Computed properties of Ca3BiPO8 (R3m)

This crystal was built from Ca3P2O8 (R-3m) by replacing 50% of the P by As in an ordered pattern, then replacing As by Bi.

Structure relaxed by PBEsol in the program VASP. Also run on that structure: the hybrid HSE06@PBE (GPAW). Relaxed separately: the machine-learned potential SevenNet-0.

Computing times, on virtual CPUs of a shared server
Method | k-points | One run
PBEsol (VASP) | 6×6×6 | not given
LAK (VASP) | 6×6×6 | not given
HSE06@PBE (GPAW) | 3×3×3 | 5.3 min on 4 CPUs
SevenNet-0 | n/a | under 1 s on 1 CPU
One run is the wall time to compute the 13-atom cell from scratch, at fixed geometry with those k-points, plus any analysis of its bands, orbitals and charges, which differs between methods.

A machine-learned potential finds that this structure, once disturbed, distorts and gains at least 119 meV per atom. Spin-orbit coupling is left out of the properties listed below, though the crystal holds Bi. The formation energy's elemental references include orthorhombic P.

The crystal is trigonal (R3m). Its primitive cell in POSCAR format:
Ca3BiPO8
1.0
-2.8615 0 -4.9563
-2.8615 0 4.9563
2.8615 6.2365 1.6521
O Bi P Ca
8 1 1 3
Direct
0.9874 0.2689 0.7059
0.9874 0.7185 0.7059
0.437 0.7185 0.7059
0.4846 0.2423 0.3043
0.062 0.8198 0.3043
0.6138 0.3069 0.9208
0.3602 0.6801 0.0403
0.062 0.2423 0.3043
0.8204 0.4102 0.2306
0.1942 0.5971 0.7912
0.9919 0.996 0.9879
0.3945 0.1973 0.5918
0.6045 0.8023 0.4068

Bi has 4 O at 1.93 to 1.96 Å; P has 4 O at 1.55 to 1.58 Å.

Method | Band gap (eV) | Formation energy (eV/atom) | Volume per atom (Å³) | Harmonic-mean electron mass (m_e)
PBEsol | 1.37 | −2.287 | 13.61 | 0.288
HSE06@PBE | 3.09 | n/a | n/a | n/a
SevenNet-0 | n/a | −2.219 | 14.27 | n/a

In PBEsol the gap is nearly direct; the valence edge is mainly O p; the conduction edge is mainly O p and Bi s.

At 0 K, SevenNet-0 finds it unstable, with imaginary vibration at the zone centre (down to 207i cm⁻¹).